Relaxed structures: Sr5As3H

In Sr5As3H, every Sr atom was replaced by Ca, Ba or Pb. Each began in the structure of Sr5As3H, and the atoms and the lattice relaxed within its symmetry.

Sr5As3H (P63/mcm), relaxed in PBEsol (VASP):
{"group": "P6_3/mcm", "cell": {"a": 8.891, "c": 6.996}, "sites": [["As", "6g", 0, 0.3925, 0.75], ["H", "2b", 0, 0, 0], ["Sr", "4d", "1/3", "2/3", 0], ["Sr", "6g", 0, 0.2485, 0.25]]}

Ca5As3H (P63/mcm), relaxed in PBEsol (VASP):
{"group": "P6_3/mcm", "cell": {"a": 8.391, "c": 6.537}, "sites": [["As", "6g", 0, 0.3913, 0.75], ["Ca", "4d", "1/3", "2/3", 0], ["Ca", "6g", 0, 0.2469, 0.25], ["H", "2b", 0, 0, 0]]}

Ba5As3H (P63/mcm), held on the lattice of Sr5As3H, relaxed in PBEsol (VASP):
{"group": "P6_3/mcm", "cell": {"a": 8.891, "c": 6.998}, "sites": [["As", "6g", 0, 0.3981, 0.75], ["Ba", "4d", "1/3", "2/3", 0], ["Ba", "6g", 0, 0.2464, 0.25], ["H", "2b", 0, 0, 0]]}
